Computed properties of Hf3Mo (P4/mmm)

This crystal was built from Nb3Mo (P4/mmm) by replacing Nb by Hf.

VASP relaxed the cell in r2SCAN, with PBE PAW potentials (Mo_sv, Hf_pv), a 500 eV cutoff, Gaussian smearing of 0.1 eV. That geometry also served for the hybrid HSE06 (VASP). A copy was also relaxed with PBEsol (VASP) and the machine-learned potential PET-OMAD-S.

Computing times, on virtual CPUs of a shared Intel Xeon server
Method | k-points | One run
r2SCAN (VASP) | 8×8×11 | 3.1 min on 1 CPU
PBEsol (VASP) | 8×8×11 | 50 s on 1 CPU
HSE06 (VASP) | 8×8×10 | 11 min on 16 CPUs
PET-OMAD-S | n/a | under 1 s on 1 CPU
One run is the wall time to compute the 4-atom cell from scratch, at fixed geometry with those k-points, plus any analysis of its bands, orbitals and charges, which differs between methods. HSE06 (VASP) takes its exact exchange from every second k-point along each axis.

A machine-learned potential finds that this structure, once disturbed, distorts and gains at least 38 meV per atom. HSE06 tends to make a metal's bands too wide and its moments too large, so a GGA is often nearer to measurement. The density of states is a broadened average over interpolated bands, and can be 20% or more from the value at the Fermi level itself.

The crystal is tetragonal, P4/mmm (No. 123), with a = 4.782 Å, c = 3.480 Å. Its sites are Hf 1a (0, 0, 0), 2e (0, 1/2, 1/2); Mo 1c (1/2, 1/2, 0).

Property | Method and value
Formation energy (eV/atom) | r2SCAN gives 0.157, PBEsol gives 0.123, PET-OMAD-S gives 0.135
Volume per atom (Å³) | r2SCAN gives 19.90, PBEsol gives 19.25, PET-OMAD-S gives 19.35
Bulk modulus (GPa) | PBEsol gives 138
Density of states at E_F (states/eV per atom) | r2SCAN gives 1.46, HSE06 gives 1.06, PBEsol gives 1.48
Shear modulus (GPa) | PBEsol gives 35
Debye temperature from elasticity (K) | PBEsol gives 201
Highest phonon at Γ (cm⁻¹) | PBEsol gives 167, PET-OMAD-S gives 161

It has no band gap in r2SCAN, and the states at the Fermi level are mainly Hf d and Mo d. It has none in HSE06 either.

At 0 K, PBEsol finds it unstable, with imaginary vibration at the zone centre (down to 61i cm⁻¹). In r2SCAN it is unstable against its elements.